Relaxed structures: Mo2Al

In Mo2Al, every Al atom was replaced by Si, Cu or Ga. Each began in the structure of Mo2Al, and the atoms and the lattice relaxed within its symmetry.

Mo2Al (I4/mmm), relaxed in rVV10 (VASP):
{"group": "I4/mmm", "cell": {"a": 3.265, "c": 8.944}, "sites": [["Al", "2a", 0, 0, 0], ["Mo", "4e", 0, 0, 0.3249]]}

Mo2Al (I4/mmm), relaxed in TPSS (VASP):
{"group": "I4/mmm", "cell": {"a": 3.228, "c": 8.893}, "sites": [["Al", "2a", 0, 0, 0], ["Mo", "4e", 0, 0, 0.3244]]}

Mo2Al (I4/mmm), relaxed in r2SCAN-L (VASP):
{"group": "I4/mmm", "cell": {"a": 3.235, "c": 8.896}, "sites": [["Al", "2a", 0, 0, 0], ["Mo", "4e", 0, 0, 0.3243]]}

Mo2Al (I4/mmm), relaxed in LDA (CP2K):
{"group": "I4/mmm", "cell": {"a": 3.191, "c": 8.753}, "sites": [["Al", "2a", 0, 0, 0], ["Mo", "4e", 0, 0, 0.3241]]}

Mo2Si (I4/mmm), relaxed in r2SCAN (our DFT code):
{"group": "I4/mmm", "cell": {"a": 3.158, "c": 8.671}, "sites": [["Mo", "4e", 0, 0, 0.3328], ["Si", "2a", 0, 0, 0]]}

Mo2Si (I4/mmm), relaxed in PBEsol (our DFT code):
{"group": "I4/mmm", "cell": {"a": 3.139, "c": 8.658}, "sites": [["Mo", "4e", 0, 0, 0.3332], ["Si", "2a", 0, 0, 0]]}

Mo2Si (I4/mmm), relaxed in rVV10 (VASP):
{"group": "I4/mmm", "cell": {"a": 3.197, "c": 8.76}, "sites": [["Mo", "4e", 0, 0, 0.3346], ["Si", "2a", 0, 0, 0]]}

Mo2Si (I4/mmm), relaxed in TPSS (VASP):
{"group": "I4/mmm", "cell": {"a": 3.155, "c": 8.699}, "sites": [["Mo", "4e", 0, 0, 0.3341], ["Si", "2a", 0, 0, 0]]}

Mo2Si (I4/mmm), relaxed in r2SCAN-L (VASP):
{"group": "I4/mmm", "cell": {"a": 3.177, "c": 8.66}, "sites": [["Mo", "4e", 0, 0, 0.334], ["Si", "2a", 0, 0, 0]]}

Mo2Si (I4/mmm), relaxed in LDA (CP2K):
{"group": "I4/mmm", "cell": {"a": 3.125, "c": 8.608}, "sites": [["Mo", "4e", 0, 0, 0.3331], ["Si", "2a", 0, 0, 0]]}

Mo2Cu (I4/mmm), relaxed in PBEsol (our DFT code):
{"group": "I4/mmm", "cell": {"a": 3.222, "c": 8.241}, "sites": [["Cu", "2a", 0, 0, 0], ["Mo", "4e", 0, 0, 0.3305]]}

Mo2Cu (I4/mmm), relaxed in rVV10 (VASP):
{"group": "I4/mmm", "cell": {"a": 3.284, "c": 8.419}, "sites": [["Cu", "2a", 0, 0, 0], ["Mo", "4e", 0, 0, 0.3303]]}

Mo2Cu (I4/mmm), relaxed in TPSS (VASP):
{"group": "I4/mmm", "cell": {"a": 3.242, "c": 8.304}, "sites": [["Cu", "2a", 0, 0, 0], ["Mo", "4e", 0, 0, 0.3311]]}

Mo2Cu (I4/mmm), relaxed in r2SCAN-L (VASP):
{"group": "I4/mmm", "cell": {"a": 3.257, "c": 8.342}, "sites": [["Cu", "2a", 0, 0, 0], ["Mo", "4e", 0, 0, 0.3301]]}

Mo2Cu (I4/mmm), relaxed in LDA (CP2K):
{"group": "I4/mmm", "cell": {"a": 3.21, "c": 8.157}, "sites": [["Cu", "2a", 0, 0, 0], ["Mo", "4e", 0, 0, 0.331]]}

Mo2Ga (I4/mmm), relaxed in PBEsol (our DFT code):
{"group": "I4/mmm", "cell": {"a": 3.229, "c": 8.641}, "sites": [["Ga", "2a", 0, 0, 0], ["Mo", "4e", 0, 0, 0.3269]]}

Mo2Ga (I4/mmm), relaxed in rVV10 (VASP):
{"group": "I4/mmm", "cell": {"a": 3.291, "c": 8.784}, "sites": [["Ga", "2a", 0, 0, 0], ["Mo", "4e", 0, 0, 0.3275]]}

Mo2Ga (I4/mmm), relaxed in TPSS (VASP):
{"group": "I4/mmm", "cell": {"a": 3.248, "c": 8.677}, "sites": [["Ga", "2a", 0, 0, 0], ["Mo", "4e", 0, 0, 0.328]]}

Mo2Ga (I4/mmm), relaxed in r2SCAN-L (VASP):
{"group": "I4/mmm", "cell": {"a": 3.264, "c": 8.68}, "sites": [["Ga", "2a", 0, 0, 0], ["Mo", "4e", 0, 0, 0.3275]]}

Mo2Ga (I4/mmm), relaxed in LDA (CP2K):
{"group": "I4/mmm", "cell": {"a": 3.216, "c": 8.55}, "sites": [["Ga", "2a", 0, 0, 0], ["Mo", "4e", 0, 0, 0.3278]]}

Mo2Cu (I4/mmm), held on the lattice of Mo2Al, relaxed in r2SCAN (our DFT code):
{"group": "I4/mmm", "cell": {"a": 3.224, "c": 8.918}, "sites": [["Cu", "2a", 0, 0, 0], ["Mo", "4e", 0, 0, 0.3246]]}

Mo2Cu (I4/mmm), held on the lattice of Mo2Al, relaxed in PBEsol (our DFT code):
{"group": "I4/mmm", "cell": {"a": 3.207, "c": 8.869}, "sites": [["Cu", "2a", 0, 0, 0], ["Mo", "4e", 0, 0, 0.3248]]}

Mo2Cu (I4/mmm), held on the lattice of Mo2Al, relaxed in rVV10 (VASP):
{"group": "I4/mmm", "cell": {"a": 3.265, "c": 8.944}, "sites": [["Cu", "2a", 0, 0, 0], ["Mo", "4e", 0, 0, 0.326]]}

Mo2Cu (I4/mmm), held on the lattice of Mo2Al, relaxed in TPSS (VASP):
{"group": "I4/mmm", "cell": {"a": 3.228, "c": 8.893}, "sites": [["Cu", "2a", 0, 0, 0], ["Mo", "4e", 0, 0, 0.3263]]}

Mo2Cu (I4/mmm), held on the lattice of Mo2Al, relaxed in r2SCAN-L (VASP):
{"group": "I4/mmm", "cell": {"a": 3.235, "c": 8.893}, "sites": [["Cu", "2a", 0, 0, 0], ["Mo", "4e", 0, 0, 0.3254]]}

Mo2Cu (I4/mmm), held on the lattice of Mo2Al, relaxed in LDA (CP2K):
{"group": "I4/mmm", "cell": {"a": 3.191, "c": 8.753}, "sites": [["Cu", "2a", 0, 0, 0], ["Mo", "4e", 0, 0, 0.3256]]}
